Computed properties of TiNiSi (P4/nmm)

The starting structure is that of PdNiGe (P4/nmm), with Pd replaced by Si and Ge replaced by Ti.

The geometry is from PBE (VASP, 450 eV cutoff) under symmetry constraints. Values from the machine-learned potential MACE-MPA-0 follow a separate relaxation.

Computing times, on virtual CPUs of a shared server
Method | k-points | One run
PBE (VASP) | 11×11×7 | 4.2 min on 1 CPU
MACE-MPA-0 | n/a | under 1 s on 1 CPU
One run is the wall time to compute the 6-atom cell from scratch, at fixed geometry with those k-points, plus any analysis of its bands, orbitals and charges, which differs between methods.

The density of states is a broadened average over interpolated bands, and can be 20% or more from the value at the Fermi level itself. The properties listed below are for a state with no moment on Ni.

The crystal is tetragonal, P4/nmm (No. 129, origin choice 1), with a = 3.608 Å, c = 6.207 Å. Its sites are Si 2c (0, 1/2, 0.244); Ti 2c (1/2, 0, 0.338); Ni 2a (0, 0, 0).

Formation energy (eV/atom): PBE gives −0.769, MACE-MPA-0 gives −0.798
Volume per atom (Å³): PBE gives 13.47, MACE-MPA-0 gives 13.43
Bulk modulus (GPa): MACE-MPA-0 gives 161
Density of states at E_F (states/eV per atom): PBE gives 0.54
Highest phonon at Γ (cm⁻¹): PBE gives 393, MACE-MPA-0 gives 375

It has no band gap in PBE, and the states at the Fermi level are mainly Ni d and Ti d.

A sample of this composition has been made, with a cell that fits Pnma (Landrum et al., 1998).

At 0 K, PBE finds no imaginary vibration at the zone centre.